Relaxed structures: V3Sn

In V3Sn, every Sn atom was replaced by Ge or Pb. Each began in the structure of V3Sn, and the atoms and the lattice relaxed within its symmetry.

V3Sn (Pm-3n), relaxed in TM (VASP):
{"group": "Pm-3n", "cell": {"a": 4.922}, "sites": [["Sn", "2a", 0, 0, 0], ["V", "6c", 0, 0.5, 0.25]]}

V3Ge (Pm-3n), relaxed in TM (VASP):
{"group": "Pm-3n", "cell": {"a": 4.726}, "sites": [["Ge", "2a", 0, 0, 0], ["V", "6c", 0, 0.5, 0.25]]}

V3Pb (Pm-3n), relaxed in HSE06 (our DFT code):
{"group": "Pm-3n", "cell": {"a": 4.964}, "sites": [["Pb", "2a", 0, 0, 0], ["V", "6c", 0, 0.5, 0.25]]}

V3Pb (Pm-3n), relaxed in LDA (CP2K):
{"group": "Pm-3n", "cell": {"a": 4.901}, "sites": [["Pb", "2a", 0, 0, 0], ["V", "6c", 0, 0.5, 0.25]]}

V3Ge (Pm-3n), held on the lattice of V3Sn, relaxed in r2SCAN (our DFT code):
{"group": "Pm-3n", "cell": {"a": 4.935}, "sites": [["Ge", "2a", 0, 0, 0], ["V", "6c", 0, 0.5, 0.25]]}

V3Ge (Pm-3n), held on the lattice of V3Sn, relaxed in TM (VASP):
{"group": "Pm-3n", "cell": {"a": 4.923}, "sites": [["Ge", "2a", 0, 0, 0], ["V", "6c", 0, 0.5, 0.25]]}
